Relaxed structures: NiCu

In NiCu, one Ni atom in 18 was replaced by Fe or Pt. All runs used one cell of 36 atoms, in which the atoms and the lattice relaxed.

NiCu (P-6m2), spin-polarized, relaxed in PBE (VASP):
{"group": "P-6m2", "cell": {"a": 2.509, "c": 4.168}, "sites": [["Cu", "1b", 0, 0, 0.5], ["Ni", "1e", "2/3", "1/3", 0]]}

Fe substituting for Ni in NiCu (P-6m2), 1 in 18, spin-polarized, relaxed in PBE (VASP):
{"group": "P-6m2", "cell": {"a": 7.534, "c": 8.351}, "sites": [["Cu", "6n", 0.1111, 0.5556, 0.2497], ["Cu", "6n", 0.1117, 0.2233, 0.2521], ["Cu", "6n", 0.4445, 0.2222, 0.2498], ["Fe", "1a", 0, 0, 0], ["Ni", "1b", 0, 0, 0.5], ["Ni", "1c", "1/3", "2/3", 0], ["Ni", "1d", "1/3", "2/3", 0.5], ["Ni", "1e", "2/3", "1/3", 0], ["Ni", "1f", "2/3", "1/3", 0.5], ["Ni", "6l", 0.0001, 0.3322, 0], ["Ni", "6m", 0.3341, 0.0005, 0.5]]}

Pt substituting for Ni in NiCu (P-6m2), 1 in 18, spin-polarized, relaxed in PBE (VASP):
{"group": "P-6m2", "cell": {"a": 7.56, "c": 8.377}, "sites": [["Cu", "6n", 0.1115, 0.5557, 0.2507], ["Cu", "6n", 0.1127, 0.2255, 0.2554], ["Cu", "6n", 0.4451, 0.2225, 0.2503], ["Ni", "1b", 0, 0, 0.5], ["Ni", "1c", "1/3", "2/3", 0], ["Ni", "1d", "1/3", "2/3", 0.5], ["Ni", "1e", "2/3", "1/3", 0], ["Ni", "1f", "2/3", "1/3", 0.5], ["Ni", "6l", 0.0002, 0.338, 0], ["Ni", "6m", 0.3348, 0.0008, 0.5], ["Pt", "1a", 0, 0, 0]]}
